Relaxed structures: Al3GaBi4

Biaxial strain was applied to Al3GaBi4 in the (001) plane. Positive strain is tensile. The atoms and the rest of the lattice relaxed, so that the only stress is the imposed one.

Al3GaBi4 (P-43m), relaxed in PBEsol (GPAW):
{"group": "P-43m", "cell": {"a": 6.345}, "sites": [["Al", "3c", 0, 0.5, 0.5], ["Bi", "4e", 0.2497, 0.2497, 0.7503], ["Ga", "1a", 0, 0, 0]]}

Al3GaBi4 (P-43m), -1% biaxial strain in the (001) plane, relaxed in PBEsol (GPAW):
{"group": "P-42m", "cell": {"a": 6.281, "c": 6.416}, "sites": [["Al", "1d", 0.5, 0.5, 0], ["Al", "2f", 0, 0.5, 0.5], ["Bi", "4n", 0.2497, 0.2497, 0.7503], ["Ga", "1a", 0, 0, 0]]}

Al3GaBi4 (P-43m), -0.5% biaxial strain in the (001) plane, relaxed in PBEsol (GPAW):
{"group": "P-42m", "cell": {"a": 6.313, "c": 6.384}, "sites": [["Al", "1d", 0.5, 0.5, 0], ["Al", "2f", 0, 0.5, 0.5], ["Bi", "4n", 0.2497, 0.2497, 0.7503], ["Ga", "1a", 0, 0, 0]]}

Al3GaBi4 (P-43m), +0.5% biaxial strain in the (001) plane, relaxed in PBEsol (GPAW):
{"group": "P-42m", "cell": {"a": 6.377, "c": 6.309}, "sites": [["Al", "1d", 0.5, 0.5, 0], ["Al", "2f", 0, 0.5, 0.5], ["Bi", "4n", 0.2497, 0.2497, 0.7503], ["Ga", "1a", 0, 0, 0]]}

Al3GaBi4 (P-43m), +1% biaxial strain in the (001) plane, relaxed in PBEsol (GPAW):
{"group": "P-42m", "cell": {"a": 6.408, "c": 6.276}, "sites": [["Al", "1d", 0.5, 0.5, 0], ["Al", "2f", 0, 0.5, 0.5], ["Bi", "4n", 0.2497, 0.2497, 0.7502], ["Ga", "1a", 0, 0, 0]]}

Al3GaBi4 (P-43m), +1% biaxial strain in the (001) plane, other dimensions held, relaxed in PBEsol (GPAW):
{"group": "P-42m", "cell": {"a": 6.408, "c": 6.345}, "sites": [["Al", "1d", 0.5, 0.5, 0], ["Al", "2f", 0, 0.5, 0.5], ["Bi", "4n", 0.2497, 0.2497, 0.7503], ["Ga", "1a", 0, 0, 0]]}
